Crystal record: KLuCo2F8 (I422)

The starting structure is that of NaGdCu2F8 (I422), with Cu replaced by Co, Gd replaced by Lu, and Na replaced by K.

VASP relaxed the atoms and the lattice in PBE+U, with PBE PAW potentials (F, K_sv, Co, Lu_3), a 520 eV cutoff, Gaussian smearing of 0.05 eV, U = 3.32 eV on Co d and 6×6×6 k-points along the computed cell's own vectors. r2SCAN was run once at that geometry, with no U, from the same starting spins. The spins are collinear and spin–orbit coupling is left out, so no moment has an orbital part. An atom's moment is the part within a sphere round it, so the atoms' moments needn't add up to the cell's. In a test, such moments on V to Ni lay typically 0.2 to 0.4 μB from measured ordered moments. In a test, a search of spin orders like the one below ended with antiparallel spins for three in four known antiferromagnets, and with parallel ones for seven in eight ferromagnets.

Computing times, on virtual CPUs of a shared Intel Xeon server
Method | k-points | Work | Runs | Total CPU time
PBE+U (VASP) | 6×6×6 | 1 cell of 12 atoms, relaxed | 6 | 2.4 h
r2SCAN (VASP) | 6×6×6 | 1 cell of 12 atoms, fixed geometry | 1 | 53 min
A total includes any relaxation, mostly from another method's geometry, and further runs for band edges, spin states, other properties or references, whose cells and meshes can differ.

A machine-learned potential finds that the relaxed structure, once disturbed, distorts and gains about 68 meV per atom or more. With the Lu_3 pseudopotential, Lu's bonds to O and F come out up to about 1% shorter than in all-electron runs with the same functional, and volumes up to 4% smaller. The PBE+U formation energy is against the pure elements, each relaxed by the same method but with no U on Co. It includes the fitted corrections of Wang et al. (2021) that the Materials Project uses: −0.462 eV for each F and −1.638 eV for each Co. In a test on known compounds, such values lay typically 0.05 eV per atom from measured enthalpies, and over 0.18 in one case of ten. It doesn't show whether the crystal is stable against other compounds.

The crystal is tetragonal, I422 (No. 97), with a = 5.742 Å, c = 10.320 Å. These and the sites are of the conventional cell, and the computed one has 12 atoms.

Element | Site | Position | Spin moment in PBE+U (μB) | Spin moment in r2SCAN (μB)
F | 16k | 0.1409, 0.2917, 0.1210 | 0.04 | 0.04
K | 2b | 0, 0, 1/2 | 0.00 | 0.00
Co | 4d | 0, 1/2, 1/4 | 2.78 | 2.77
Lu | 2a | 0, 0, 0 | 0.02 | 0.02

Net spin moment of the 12-atom cell: PBE+U gives 6.00 μB, r2SCAN gives 6.00 μB
Formation energy: PBE+U gives −3.138 eV/atom
Volume: PBE+U gives 14.18 Å³ per atom

In PBE+U the state given has parallel spins, and a gap at the computed k-points. Its spins started with sizes of 4 μB on Co. The crystal was first relaxed from a start with parallel spins, and two other patterns of signs were then tried at that geometry. The first state is the one given. The nearest other had antiparallel spins that cancel, and lay within 1 meV per atom of Co of it, above or below. So small a difference leaves the true order open. The relaxation kept the symmetry of the atoms and their starting spins. Any distortions of under 0.02 Å were then averaged out.